Relaxed structures: CrIr2Rh

Films of CrIr2Rh were cut with (010) or (100) faces. Each has the bulk's composition, and bare surfaces. Indices refer to the conventional cell of the ordered crystal (Ama2). On the hexagonal axes of the simpler crystal in which Rh and Ir aren't told apart, (010) is of the type {10-10} and (100) is of the type {0001}. The in-plane lattice was held at the bulk's, and all atoms relaxed.

CrIr2Rh (Ama2), spin-polarized, relaxed in PBEsol:
{"group": "Ama2", "cell": {"a": 4.248, "b": 9.296, "c": 5.35}, "sites": [["Cr", "4b", 0.25, 0.1672, 0.9994], ["Ir", "4b", 0.25, 0.1692, 0.501], ["Ir", "4b", 0.25, 0.4157, 0.7464], ["Rh", "4b", 0.25, 0.4163, 0.2538]]}

The (010) surface of CrIr2Rh (Ama2), 9.3 Å film, spin-polarized, relaxed in r2SCAN:
16
Lattice="4.3079 0 0 0 5.4087 0 0 0 20.7399" pbc="T T F"
Rh 3.231 1.367 6.571
Ir 3.231 4.006 6.632
Ir 1.077 2.71 7.176
Cr 1.077 0.016 7.254
Ir 3.231 0.008 8.828
Cr 3.231 2.695 8.81
Ir 1.077 1.379 9.585
Rh 1.077 4.039 9.588
Ir 3.231 1.379 11.155
Rh 3.231 4.039 11.152
Ir 1.077 0.008 11.912
Cr 1.077 2.695 11.93
Cr 3.231 0.016 13.486
Ir 3.231 2.71 13.564
Ir 1.077 4.006 14.108
Rh 1.077 1.367 14.169

The (010) surface of CrIr2Rh (Ama2), 9.3 Å film, spin-polarized, relaxed in PBEsol:
16
Lattice="4.2477 0 0 0 5.3501 0 0 0 20.7399" pbc="T T F"
Rh 3.186 1.334 6.597
Ir 3.186 3.996 6.646
Ir 1.062 2.669 7.224
Cr 1.062 0.004 7.335
Cr 3.186 2.665 8.764
Ir 3.186 0.011 8.85
Ir 1.062 1.381 9.58
Rh 1.062 3.984 9.583
Ir 3.186 1.381 11.16
Rh 3.186 3.984 11.157
Ir 1.062 0.011 11.89
Cr 1.062 2.665 11.976
Cr 3.186 0.004 13.404
Ir 3.186 2.669 13.516
Rh 1.062 1.334 14.142
Ir 1.062 3.996 14.094

The (100) surface of CrIr2Rh (Ama2), 8.5 Å film, spin-polarized, relaxed in r2SCAN:
16
Lattice="5.4087 0 0 -2.7044 4.6924 0 0 0 19.3719" pbc="T T F"
Cr -0.009 1.571 6.488
Ir 2.718 1.592 6.499
Rh -1.349 3.902 6.451
Ir 1.375 3.898 6.524
Rh 1.338 0.78 8.622
Ir 4.05 0.791 8.626
Ir -0.02 3.13 8.607
Cr 2.709 3.124 8.61
Ir 1.345 3.902 10.746
Cr 0.004 1.568 10.762
Ir 2.684 1.562 10.765
Rh -1.366 3.912 10.75
Ir 4.079 0.795 12.848
Rh 1.356 0.79 12.921
Ir 0.013 3.101 12.873
Cr 2.695 3.121 12.884

The (100) surface of CrIr2Rh (Ama2), 8.5 Å film, spin-polarized, relaxed in PBEsol (doubtful):
16
Lattice="5.3501 0 0 -2.6751 4.6478 0 0 0 19.3719" pbc="T T F"
Ir 2.686 1.598 6.533
Rh -1.354 3.861 6.498
Cr -0.013 1.564 6.564
Ir 1.376 3.855 6.557
Rh 1.318 0.774 8.629
Ir 4.017 0.789 8.642
Ir -0.022 3.088 8.621
Cr 2.686 3.092 8.594
Rh -1.357 3.874 10.743
Ir 1.342 3.858 10.73
Cr 0.011 1.556 10.778
Ir 2.653 1.56 10.751
Ir 4.051 0.793 12.814
Ir 0.011 3.05 12.839
Cr 2.662 3.084 12.808
Rh 1.321 0.787 12.873
